Relaxed structures from a DFT study of interstitial Co in MgO (Fm-3m)

They can include metastable forms and reference structures, such as a clean host or a free molecule. Learned potentials proposed many of the starting structures, and made any amorphous part.

A periodic cell (CoMg80O80, charge +3, atomic moments summing to 3.8 μB), relaxed in r2SCAN:
161
Lattice="-4.204 8.408 8.408 -8.408 8.408 -4.204 -4.204 -8.408 8.408" pbc="T T T"
Mg -8.413 6.307 -2.095
O -6.304 6.301 -2.11
O -8.401 8.399 -2.114
O -4.197 2.108 0.006
Mg -2.099 2.101 -0.014
O -10.506 4.209 -0.003
Mg -8.406 4.214 0
O -6.296 4.208 0.001
Mg -4.204 4.204 -0.012
Mg -10.498 6.297 0.001
O -8.402 6.3 -0.006
Mg -6.313 6.301 -0.008
O -10.501 8.39 -0.004
Mg -8.4 8.372 -0.007
Mg -10.504 10.429 -0.003
O -4.166 0.026 2.106
Mg -2.087 -0.007 2.095
Mg -6.185 0.12 2.096
O -10.515 2.13 2.097
O -6.279 2.138 2.106
Mg -4.173 2.131 2.103
O -2.082 2.131 2.126
Mg -8.403 2.161 2.104
Mg -10.508 4.213 2.096
O -8.404 4.215 2.1
Mg -6.31 4.216 2.095
O -4.169 4.22 2.127
O -10.508 6.296 2.104
Mg -8.408 6.297 2.099
O -6.307 6.303 2.099
Mg -10.513 8.351 2.107
O -8.404 8.38 2.103
Mg -6.303 8.391 2.1
O -10.518 10.397 2.108
Mg -8.388 10.401 2.109
Mg -10.898 12.215 2.343
O -4.182 -2.105 4.209
O -10.503 -0.002 4.186
O -6.312 -0.005 4.181
Mg -4.185 -0.015 4.202
Mg -10.514 2.124 4.199
O -8.413 2.126 4.211
Mg -6.319 2.119 4.201
O -4.183 2.119 4.222
O -10.509 4.21 4.199
Mg -8.408 4.215 4.195
O -6.319 4.21 4.202
Mg -4.278 4.207 4.2
Mg -10.505 6.299 4.199
O -8.416 6.305 4.212
Mg -6.336 6.312 4.195
O -4.228 6.31 4.2
O -10.517 8.38 4.223
Mg -8.408 8.386 4.213
O -6.318 8.412 4.201
O -12.602 10.511 4.187
O -8.421 10.512 4.191
O -10.517 12.603 4.195
Mg -6.219 -2.114 4.27
Mg -8.421 0.09 4.269
Mg -10.502 10.417 4.277
Mg -12.607 6.307 6.241
Mg -6.304 -4.211 6.31
O -4.209 -4.202 6.298
Mg -8.411 -2.102 6.32
O -6.312 -2.108 6.304
Mg -4.19 -2.115 6.313
Mg -10.514 -0.002 6.312
O -8.415 -0.002 6.308
Mg -6.326 -0.019 6.308
O -4.221 -0.031 6.3
Mg -4.316 1.985 6.299
Mg -12.607 2.05 6.251
O -10.517 2.106 6.309
Mg -8.414 2.11 6.315
O -6.334 2.085 6.3
O -12.609 4.203 6.265
Mg -10.461 4.204 6.257
O -8.411 4.208 6.309
Mg -6.354 4.202 6.307
O -4.308 4.193 6.309
O -10.534 6.296 6.34
Mg -8.404 6.312 6.307
O -6.327 6.314 6.304
Mg -4.306 6.328 6.307
O -12.618 8.387 6.331
Mg -10.509 8.393 6.326
O -8.417 8.409 6.313
Mg -6.322 8.421 6.304
Mg -12.613 10.519 6.312
O -10.513 10.502 6.318
Mg -8.405 10.503 6.318
O -12.611 12.612 6.307
Mg -10.517 12.608 6.326
O -8.415 12.612 6.3
Mg -12.421 4.01 8.18
O -4.203 -6.309 8.394
O -6.306 -4.206 8.394
Mg -4.197 -4.208 8.377
O -8.408 -2.104 8.398
Mg -6.308 -2.102 8.381
O -4.204 -2.107 8.4
O -10.506 -0.011 8.407
Mg -8.407 -0.006 8.403
O -6.303 0.001 8.399
Mg -4.207 -0.018 8.405
O -12.608 2.071 8.405
Mg -10.465 2.051 8.41
O -8.405 2.097 8.41
Mg -6.319 2.102 8.406
O -10.484 4.202 8.41
Mg -8.386 4.201 8.409
O -6.32 4.202 8.412
Mg -10.429 6.307 8.41
O -8.392 6.312 8.41
Mg -6.316 6.314 8.41
O -4.198 6.298 8.387
O -10.523 8.395 8.432
Mg -8.385 8.418 8.405
O -6.298 8.415 8.405
Mg -4.208 8.407 8.395
Mg -12.609 8.494 8.406
O -12.606 10.532 8.406
Mg -10.5 10.534 8.408
Mg -4.288 4.213 8.475
O -14.654 4.26 8.512
O -12.667 6.252 8.512
Co -13.662 5.257 9.801
Mg -6.3 -4.202 10.44
Mg -8.455 -2.1 10.457
O -6.302 -2.099 10.469
O -8.4 -0.007 10.514
Mg -6.306 0.051 10.459
O -10.511 2.099 10.505
Mg -8.396 2.097 10.51
O -6.297 2.107 10.503
O -12.534 4.12 10.507
Mg -10.409 4.183 10.518
O -8.387 4.2 10.511
Mg -6.31 4.206 10.522
O -10.401 6.318 10.515
Mg -8.353 6.313 10.517
O -6.292 6.307 10.504
O -14.794 6.391 10.504
Mg -14.735 8.516 10.512
O -12.601 8.522 10.513
Mg -12.218 6.704 10.749
Mg -6.495 -1.907 12.382
Mg -8.457 0.05 12.61
O -6.305 0.031 12.607
Mg -10.515 2.103 12.612
O -8.412 2.112 12.606
Mg -6.308 2.137 12.605
O -10.519 4.212 12.595
Mg -8.389 4.201 12.618
O -12.608 6.313 12.599
Mg -12.601 4.188 12.672
Mg -14.731 6.321 12.669
O -8.408 0.002 14.702
O -10.518 2.106 14.705
Mg -8.42 2.119 14.707

A periodic cell (CoMg80O80, charge +1, atomic moments summing to 2 μB), relaxed in r2SCAN:
161
Lattice="-4.204 8.408 8.408 -8.408 8.408 -4.204 -4.204 -8.408 8.408" pbc="T T T"
Mg -8.407 8.403 -4.194
Mg -8.402 6.308 -2.105
O -6.3 6.293 -2.12
O -8.409 8.403 -2.109
O -4.221 2.104 0.019
Mg -2.11 2.1 0.035
O -10.489 4.21 0.009
Mg -8.398 4.207 0.001
O -6.304 4.205 -0.003
Mg -4.206 4.206 0.006
Mg -10.492 6.321 0.002
O -8.406 6.298 -0.005
Mg -6.308 6.292 -0.019
Mg -8.41 8.401 -0.009
Mg -6.309 0.041 2.103
O -4.203 0.009 2.105
Mg -2.099 -0.001 2.107
O -10.512 2.107 2.109
Mg -8.41 2.111 2.111
O -6.311 2.111 2.107
Mg -4.21 2.107 2.106
O -2.114 2.104 2.095
Mg -10.495 4.204 2.123
O -8.405 4.204 2.106
Mg -6.307 4.204 2.104
O -4.207 4.206 2.102
O -10.522 6.293 2.103
Mg -8.421 6.29 2.097
O -6.306 6.293 2.101
Mg -6.329 8.329 2.077
Mg -10.522 8.392 2.094
O -8.451 8.361 2.103
O -10.518 10.511 2.093
Mg -8.484 10.486 2.075
Mg -10.528 12.622 2.095
Mg -6.303 -2.067 4.218
O -4.198 -2.082 4.212
O -10.512 -0.001 4.2
Mg -8.409 0.01 4.203
O -6.306 0.012 4.205
Mg -4.203 0.009 4.203
O -2.107 -0.001 4.2
O -12.612 2.099 4.212
Mg -10.508 2.101 4.209
O -8.406 2.105 4.206
Mg -6.303 2.108 4.204
O -4.204 2.106 4.2
Mg -2.115 2.099 4.184
Mg -12.613 4.204 4.212
O -10.51 4.202 4.209
Mg -8.406 4.2 4.208
O -6.307 4.204 4.207
Mg -4.209 4.206 4.201
O -2.117 4.212 4.196
Mg -10.517 6.297 4.201
O -8.413 6.29 4.209
Mg -6.309 6.287 4.211
O -4.21 6.311 4.203
Mg -12.602 8.403 4.197
O -10.519 8.403 4.203
Mg -8.457 8.354 4.195
O -6.326 8.366 4.236
O -12.592 10.509 4.189
Mg -10.521 10.511 4.201
O -8.447 10.491 4.233
Mg -12.602 12.617 4.2
O -10.505 12.612 4.195
Mg -6.304 -4.189 6.336
O -4.2 -4.198 6.329
Mg -8.408 -2.11 6.293
O -6.306 -2.098 6.308
Mg -4.204 -2.088 6.323
Mg -10.513 -0.018 6.289
O -8.402 -0.007 6.29
Mg -6.301 0 6.298
O -4.204 0.003 6.304
Mg -12.625 2.096 6.294
O -10.508 2.099 6.295
Mg -8.398 2.099 6.288
O -6.292 2.102 6.293
Mg -4.19 2.104 6.288
O -12.615 4.207 6.295
Mg -10.509 4.207 6.29
O -8.407 4.199 6.313
Mg -6.304 4.203 6.305
O -4.205 4.206 6.304
Mg -12.604 6.297 6.298
O -10.508 6.313 6.293
Mg -8.41 6.294 6.307
O -6.311 6.289 6.323
Mg -4.207 6.304 6.306
O -12.594 8.397 6.304
Mg -10.512 8.413 6.296
O -8.409 8.407 6.313
Mg -12.579 10.511 6.305
O -10.519 10.513 6.311
O -12.601 12.615 6.302
Mg -10.511 12.618 6.299
O -8.403 12.603 6.302
Mg -6.308 8.338 6.382
Mg -8.475 10.512 6.379
Mg -10.533 2.077 8.331
Mg -6.231 2.103 8.339
Mg -10.51 6.38 8.343
O -6.308 -4.201 8.414
O -8.402 -2.117 8.399
Mg -6.303 -2.107 8.405
O -4.205 -2.102 8.41
Mg -8.413 -0.052 8.356
O -10.504 -0.045 8.361
O -6.298 0.001 8.406
O -12.655 2.106 8.362
O -8.375 2.082 8.368
Mg -12.663 4.198 8.358
O -10.527 4.236 8.37
Mg -8.408 4.201 8.411
O -6.303 4.193 8.415
O -12.614 6.315 8.408
O -8.416 6.305 8.415
Mg -6.304 6.291 8.426
O -4.205 6.303 8.406
Mg -12.612 8.423 8.408
O -10.512 8.43 8.397
Mg -8.411 8.412 8.424
O -6.312 8.393 8.428
Mg -14.684 10.517 8.426
O -12.607 10.515 8.415
Mg -10.523 10.52 8.423
O -10.754 1.855 10.266
Mg -8.065 1.892 10.299
Mg -10.722 4.548 10.302
Mg -6.315 -4.205 10.502
Mg -8.403 -2.119 10.507
O -6.296 -2.114 10.509
Mg -6.233 -0.067 10.509
O -8.376 -0.04 10.492
O -6.196 2.084 10.494
O -12.653 4.238 10.489
O -8.371 4.237 10.538
Mg -6.271 4.218 10.517
O -14.733 6.323 10.505
Mg -8.392 6.339 10.518
O -6.301 6.305 10.515
Mg -12.684 6.384 10.508
O -10.528 6.418 10.492
Mg -14.731 8.425 10.512
O -12.628 8.432 10.508
Co -9.752 2.86 11.267
Mg -6.318 -2.1 12.61
Mg -8.413 0.001 12.612
O -6.309 0.007 12.604
O -8.375 2.128 12.647
Mg -12.613 4.204 12.607
O -10.485 4.241 12.642
Mg -14.72 6.306 12.61
O -12.608 6.308 12.598
Mg -8.327 4.285 12.694
Mg -10.721 1.89 12.953
O -8.421 0.005 14.717
Mg -8.397 2.107 14.748
O -10.53 2.084 14.823

A periodic cell (CoMg80O80, charge -1), relaxed in r2SCAN:
161
Lattice="-4.204 8.408 8.408 -8.408 8.408 -4.204 -4.204 -8.408 8.408" pbc="T T T"
O -4.201 4.193 -2.09
Mg -8.431 6.304 -2.098
O -6.323 6.303 -2.089
O -8.412 8.411 -2.101
O -4.201 2.099 -0.005
Mg -2.095 2.091 -0.009
O -10.508 4.199 0.002
Mg -8.414 4.187 -0.004
O -6.319 4.196 -0.011
Mg -4.211 4.186 -0.015
Mg -10.502 6.305 0.009
O -8.422 6.305 -0.007
Mg -6.341 6.304 -0.03
O -10.504 8.412 0.003
Mg -8.414 8.419 -0.008
O -4.174 0.01 2.11
Mg -2.093 0.006 2.095
Mg -6.23 0.065 2.114
O -10.504 2.083 2.093
Mg -8.402 2.103 2.107
O -6.27 2.134 2.103
Mg -4.186 2.117 2.096
O -2.1 2.081 2.071
Mg -10.503 4.186 2.101
O -8.41 4.198 2.094
Mg -6.314 4.196 2.089
O -4.224 4.217 2.065
O -10.496 6.304 2.104
Mg -8.416 6.305 2.088
O -6.347 6.307 2.057
Mg -10.502 8.418 2.105
O -8.413 8.413 2.093
Mg -6.326 8.42 2.082
O -10.512 10.507 2.108
Mg -8.405 10.514 2.107
Mg -10.519 12.622 2.105
O -2.18 4.099 4.117
O -4.347 6.324 4.13
O -4.163 -2.101 4.242
O -10.5 0.001 4.23
O -6.266 -0.004 4.247
Mg -4.184 0.011 4.218
Mg -10.507 2.085 4.188
O -8.402 2.134 4.237
Mg -6.3 2.108 4.208
O -4.219 2.084 4.199
Mg -2.103 2.1 4.194
Mg -12.604 4.185 4.193
O -10.503 4.196 4.189
Mg -8.411 4.2 4.203
O -6.318 4.203 4.19
Mg -4.213 4.192 4.192
O -12.595 6.303 4.186
Mg -10.487 6.304 4.195
O -8.398 6.305 4.18
Mg -6.346 6.307 4.178
Mg -12.6 8.418 4.197
O -10.505 8.411 4.198
Mg -8.416 8.414 4.205
O -6.336 8.421 4.191
Mg -10.509 10.512 4.212
O -8.408 10.49 4.229
O -10.509 12.584 4.25
Mg -6.202 -2.104 4.31
Mg -8.399 0.065 4.275
Mg -12.595 6.295 6.237
O -10.445 6.304 6.244
Mg -6.297 -4.221 6.316
O -4.189 -4.21 6.312
Mg -8.408 -2.103 6.334
O -6.277 -2.101 6.339
Mg -4.17 -2.103 6.33
Mg -10.521 0.01 6.306
O -8.405 0.016 6.327
Mg -6.29 0.018 6.317
O -4.186 0.004 6.316
Mg -12.612 2.103 6.293
O -10.51 2.105 6.303
Mg -8.413 2.123 6.315
O -6.309 2.106 6.306
Mg -4.2 2.112 6.301
O -12.612 4.177 6.255
Mg -10.509 4.21 6.302
O -8.4 4.21 6.305
Mg -6.313 4.201 6.297
O -4.249 4.18 6.296
Mg -8.4 6.306 6.293
O -6.328 6.307 6.295
Mg -4.275 6.296 6.31
O -12.622 8.41 6.275
Mg -10.518 8.393 6.317
O -8.403 8.404 6.306
Mg -6.316 8.412 6.304
Mg -12.613 10.495 6.316
O -10.514 10.494 6.317
Mg -8.414 10.499 6.312
O -12.618 12.604 6.316
Mg -10.517 12.592 6.312
O -12.34 6.235 8.146
O -4.199 -6.322 8.392
O -6.307 -4.215 8.391
O -8.438 -2.101 8.369
Mg -6.305 -2.104 8.373
O -10.526 0.003 8.392
Mg -8.423 0.018 8.39
O -6.307 0.018 8.379
O -12.605 2.099 8.4
Mg -10.511 2.111 8.405
O -8.403 2.106 8.4
Mg -6.299 2.124 8.389
O -4.202 2.105 8.403
Mg -12.604 4.214 8.397
O -10.461 4.178 8.412
Mg -8.398 4.201 8.41
O -6.312 4.21 8.402
Mg -4.203 4.211 8.406
Mg -10.434 6.294 8.396
O -8.384 6.307 8.412
Mg -6.312 6.306 8.414
O -10.477 8.406 8.422
Mg -8.398 8.413 8.406
O -6.31 8.404 8.402
O -12.617 10.492 8.411
Mg -10.524 10.487 8.409
O -4.268 6.304 8.465
Mg -12.653 8.27 8.455
Co -13.674 6.116 9.444
Mg -8.514 -2.106 10.395
O -6.365 -2.084 10.365
Mg -6.311 0.077 10.426
Mg -6.305 -4.218 10.492
O -8.447 -0.002 10.461
O -10.495 2.086 10.51
Mg -8.412 2.109 10.499
O -6.311 2.139 10.468
Mg -10.493 4.19 10.516
O -8.393 4.204 10.518
Mg -6.301 4.203 10.504
Mg -8.367 6.307 10.53
O -6.315 6.307 10.528
Mg -14.668 8.27 10.461
O -12.527 4.116 10.596
O -10.37 6.321 10.577
O -12.462 8.529 10.657
O -14.979 6.234 10.772
Mg -12.248 6.488 10.871
Mg -6.682 -1.875 12.231
O -6.461 0.133 12.453
Mg -8.49 0.075 12.597
Mg -10.527 2.12 12.614
O -8.444 2.138 12.606
Mg -6.311 2.108 12.602
Mg -12.612 4.187 12.631
O -10.488 4.217 12.644
Mg -8.399 4.198 12.62
Mg -14.733 6.294 12.679
O -12.553 6.32 12.748
O -8.44 0 14.694
O -10.512 2.099 14.715
Mg -8.392 2.081 14.709
Mg -8.4 -0.015 16.799

A periodic cell (CoMg80O80, atomic moments summing to 1 μB), relaxed in r2SCAN:
161
Lattice="-4.204 8.408 8.408 -8.408 8.408 -4.204 -4.204 -8.408 8.408" pbc="T T T"
Mg -8.408 6.306 -2.109
O -6.308 6.302 -2.12
O -8.405 8.402 -2.111
O -4.199 2.114 -0.007
Mg -2.099 2.105 -0.006
Mg -8.414 4.211 -0.004
O -6.311 4.211 -0.011
Mg -4.207 4.209 -0.01
Mg -10.503 6.302 0.001
O -8.407 6.305 -0.005
Mg -6.307 6.305 -0.009
Mg -8.405 8.397 -0.008
O -4.163 0.03 2.101
Mg -2.087 0.003 2.092
Mg -6.188 0.119 2.1
O -10.515 2.127 2.104
O -6.281 2.144 2.099
Mg -4.177 2.131 2.096
O -2.095 2.093 2.085
Mg -8.401 2.152 2.101
Mg -10.515 4.208 2.106
O -8.409 4.215 2.099
Mg -6.304 4.219 2.091
O -4.215 4.212 2.082
O -10.508 6.296 2.109
Mg -8.404 6.303 2.1
O -6.309 6.305 2.094
Mg -10.517 8.359 2.107
O -8.406 8.384 2.101
O -10.563 10.366 2.112
Mg -8.393 10.436 2.1
Mg -10.908 12.218 2.214
O -2.176 4.131 4.143
O -2.105 -4.201 4.21
O -4.181 -2.101 4.219
O -10.506 0.023 4.209
O -6.288 0.02 4.199
Mg -4.19 -0.006 4.206
O -2.099 -0.017 4.199
Mg -10.516 2.116 4.211
O -8.41 2.127 4.216
Mg -6.315 2.117 4.204
O -4.22 2.087 4.214
Mg -2.103 2.071 4.179
Mg -12.614 4.204 4.211
O -10.511 4.207 4.208
Mg -8.413 4.212 4.205
O -6.323 4.206 4.196
Mg -4.235 4.204 4.178
O -12.608 6.299 4.216
Mg -10.505 6.299 4.214
O -8.406 6.304 4.202
Mg -6.315 6.307 4.196
O -4.231 6.304 4.191
O -10.514 8.383 4.218
Mg -8.405 8.397 4.209
O -6.312 8.404 4.203
O -8.419 10.489 4.209
Mg -6.246 -2.099 4.258
Mg -8.409 0.062 4.257
Mg -10.518 10.444 4.259
O -10.612 12.515 4.269
Mg -6.313 -4.203 6.306
O -4.204 -4.201 6.314
Mg -8.407 -2.096 6.311
O -6.293 -2.107 6.33
Mg -4.2 -2.115 6.324
Mg -10.515 -0.002 6.303
O -8.416 0.014 6.328
Mg -6.331 -0.023 6.318
O -4.229 -0.041 6.314
Mg -4.322 1.985 6.306
Mg -12.61 2.097 6.303
O -10.513 2.106 6.311
Mg -8.424 2.107 6.323
O -6.347 2.076 6.311
O -12.607 4.205 6.311
Mg -10.505 4.206 6.309
O -8.412 4.206 6.308
Mg -6.354 4.196 6.307
O -4.35 4.154 6.314
Mg -12.599 6.315 6.308
O -10.488 6.308 6.298
Mg -8.404 6.311 6.303
O -6.326 6.31 6.303
Mg -4.276 6.324 6.301
O -12.609 8.423 6.297
Mg -10.505 8.401 6.319
O -8.406 8.411 6.307
Mg -6.315 8.426 6.301
Mg -12.622 10.51 6.308
O -10.516 10.492 6.324
Mg -8.409 10.516 6.301
O -12.64 12.609 6.323
Mg -10.525 12.604 6.307
O -8.417 12.617 6.29
O -4.204 -6.298 8.41
O -6.308 -4.203 8.409
O -8.41 -2.103 8.404
Mg -6.306 -2.107 8.418
O -10.511 -0.011 8.404
Mg -8.414 -0.002 8.415
O -6.314 -0.009 8.416
Mg -4.214 -0.018 8.421
O -12.614 2.074 8.396
Mg -10.508 2.095 8.417
O -8.411 2.1 8.416
Mg -6.329 2.091 8.42
O -4.234 2.077 8.402
Mg -12.597 4.189 8.389
O -10.484 4.208 8.399
Mg -8.407 4.205 8.412
O -6.332 4.199 8.421
Mg -10.473 6.313 8.386
O -8.392 6.315 8.403
Mg -6.313 6.312 8.407
O -4.227 6.299 8.411
O -12.533 6.385 8.354
Mg -12.605 8.445 8.384
O -10.483 8.432 8.422
Mg -8.389 8.421 8.399
O -6.305 8.412 8.402
O -12.61 10.53 8.403
Mg -10.504 10.527 8.4
Mg -4.274 4.199 8.461
Co -13.663 5.251 10.409
Mg -6.31 -4.209 10.505
Mg -8.41 -2.103 10.506
O -6.303 -2.101 10.513
Mg -10.497 -0.012 10.51
O -8.399 -0.013 10.512
Mg -6.306 0.001 10.513
O -10.47 2.056 10.511
Mg -8.403 2.086 10.516
O -6.311 2.103 10.512
O -12.393 3.982 10.492
Mg -10.44 4.187 10.511
O -8.392 4.203 10.517
Mg -6.318 4.202 10.523
Mg -8.362 6.319 10.512
O -6.302 6.308 10.511
O -10.367 6.358 10.52
O -14.931 6.524 10.49
Mg -14.732 8.482 10.507
O -12.562 8.554 10.519
Mg -12.22 6.702 10.609
Mg -6.32 -2.087 12.592
Mg -8.413 0.005 12.617
O -6.302 0.028 12.602
Mg -10.513 2.102 12.606
O -8.407 2.109 12.614
Mg -6.309 2.113 12.61
Mg -12.62 4.21 12.584
O -10.491 4.212 12.62
Mg -8.401 4.202 12.622
Mg -14.711 6.3 12.582
O -12.52 6.401 12.677
O -8.45 0.046 14.713
O -10.522 2.117 14.711
Mg -8.424 2.115 14.714
Mg -8.409 0.003 16.805

A periodic cell (CoMg80O80, charge +2, atomic moments summing to 2.9 μB), relaxed in r2SCAN:
161
Lattice="-4.204 8.408 8.408 -8.408 8.408 -4.204 -4.204 -8.408 8.408" pbc="T T T"
Mg -8.414 6.305 -2.097
O -6.307 6.3 -2.113
O -8.404 8.397 -2.111
O -4.2 2.104 0.003
Mg -2.101 2.099 -0.011
O -10.508 4.205 0
Mg -8.408 4.208 0.001
O -6.302 4.205 0
Mg -4.205 4.2 -0.01
Mg -10.501 6.299 0.002
O -8.406 6.3 -0.004
Mg -6.314 6.3 -0.01
O -10.504 8.397 -0.002
Mg -8.403 8.381 -0.004
O -4.176 0.019 2.105
Mg -2.093 -0.007 2.097
Mg -6.21 0.093 2.099
O -10.512 2.114 2.099
Mg -8.403 2.141 2.102
O -6.285 2.126 2.105
Mg -4.181 2.121 2.1
O -2.087 2.115 2.113
Mg -10.507 4.207 2.098
O -8.405 4.209 2.099
Mg -6.309 4.209 2.095
O -4.186 4.213 2.112
O -10.508 6.297 2.104
Mg -8.409 6.299 2.099
O -6.312 6.302 2.096
Mg -10.512 8.364 2.106
O -8.407 8.392 2.103
Mg -6.307 8.396 2.101
O -10.53 10.416 2.114
Mg -8.39 10.441 2.111
Mg -10.856 12.267 2.341
O -4.185 -2.105 4.211
O -10.505 0.005 4.201
O -6.306 -0.003 4.194
Mg -4.189 -0.012 4.203
Mg -2.099 2.048 4.198
Mg -10.512 2.112 4.198
O -8.409 2.118 4.211
Mg -6.314 2.113 4.202
O -4.194 2.107 4.216
O -10.505 4.204 4.196
Mg -8.403 4.209 4.194
O -6.313 4.206 4.2
Mg -4.255 4.203 4.196
Mg -10.505 6.299 4.2
O -8.413 6.302 4.207
Mg -6.329 6.309 4.199
O -4.237 6.314 4.191
O -10.516 8.383 4.22
Mg -8.407 8.391 4.212
O -6.317 8.409 4.202
O -8.419 10.499 4.206
O -10.528 12.592 4.221
Mg -6.232 -2.112 4.265
Mg -8.415 0.071 4.263
Mg -10.504 10.428 4.273
Mg -6.303 -4.213 6.31
O -4.204 -4.205 6.304
Mg -8.412 -2.107 6.316
O -6.307 -2.108 6.31
Mg -4.192 -2.113 6.315
Mg -10.513 -0.006 6.308
O -8.412 -0.002 6.31
Mg -6.322 -0.018 6.31
O -4.218 -0.027 6.305
Mg -12.607 2.05 6.254
Mg -4.299 2.002 6.302
O -10.511 2.103 6.307
Mg -8.409 2.106 6.313
O -6.328 2.085 6.303
O -12.601 4.194 6.263
Mg -10.458 4.202 6.256
O -8.405 4.205 6.304
Mg -6.342 4.201 6.307
O -4.296 4.181 6.316
Mg -12.605 6.307 6.265
O -10.52 6.295 6.323
Mg -8.401 6.31 6.306
O -6.317 6.31 6.306
Mg -4.269 6.323 6.311
O -12.616 8.395 6.32
Mg -10.506 8.393 6.323
O -8.414 8.405 6.312
Mg -6.318 8.416 6.307
Mg -12.615 10.513 6.314
O -10.514 10.498 6.319
Mg -8.405 10.502 6.315
O -12.617 12.609 6.314
Mg -10.515 12.607 6.322
O -8.413 12.609 6.299
Mg -12.41 4.011 8.187
O -4.203 -6.312 8.397
O -6.306 -4.207 8.4
Mg -4.199 -4.21 8.384
O -8.411 -2.107 8.398
Mg -6.307 -2.106 8.388
O -4.203 -2.109 8.406
O -10.506 -0.015 8.405
Mg -8.407 -0.008 8.403
O -6.305 -0.001 8.401
Mg -4.207 -0.018 8.409
Mg -10.463 2.049 8.41
O -12.601 2.066 8.396
O -8.402 2.093 8.409
Mg -6.318 2.1 8.407
O -4.202 2.098 8.4
O -14.706 4.212 8.432
O -10.471 4.192 8.397
Mg -8.39 4.2 8.41
O -6.321 4.2 8.415
O -12.625 6.288 8.441
Mg -10.456 6.306 8.405
O -8.399 6.308 8.409
Mg -6.316 6.312 8.412
O -4.211 6.296 8.404
O -10.514 8.401 8.425
Mg -8.391 8.414 8.405
O -6.302 8.411 8.407
Mg -4.21 8.404 8.398
Mg -12.609 8.459 8.404
O -12.609 10.52 8.408
Mg -10.503 10.523 8.407
Mg -4.282 4.208 8.476
Co -13.672 5.231 9.704
Mg -6.305 -4.208 10.463
Mg -8.456 -2.103 10.46
O -6.311 -2.095 10.469
O -8.403 -0.008 10.511
Mg -6.307 0.047 10.462
O -10.501 2.088 10.507
Mg -8.402 2.098 10.511
O -6.302 2.107 10.504
O -12.507 4.105 10.548
Mg -10.444 4.184 10.521
O -8.398 4.201 10.513
Mg -6.315 4.205 10.524
O -10.421 6.326 10.52
Mg -8.368 6.31 10.515
O -6.3 6.304 10.51
O -14.808 6.401 10.54
Mg -14.732 8.472 10.515
O -12.59 8.496 10.519
Mg -12.281 6.636 10.729
Mg -6.495 -1.908 12.397
Mg -8.456 0.046 12.612
O -6.313 0.035 12.598
Mg -10.515 2.101 12.615
O -8.412 2.109 12.609
Mg -6.309 2.125 12.609
Mg -12.6 4.187 12.644
O -10.505 4.208 12.613
Mg -8.395 4.2 12.62
Mg -14.729 6.316 12.639
O -12.598 6.319 12.62
O -8.417 0.007 14.706
O -10.516 2.103 14.709
Mg -8.417 2.111 14.711
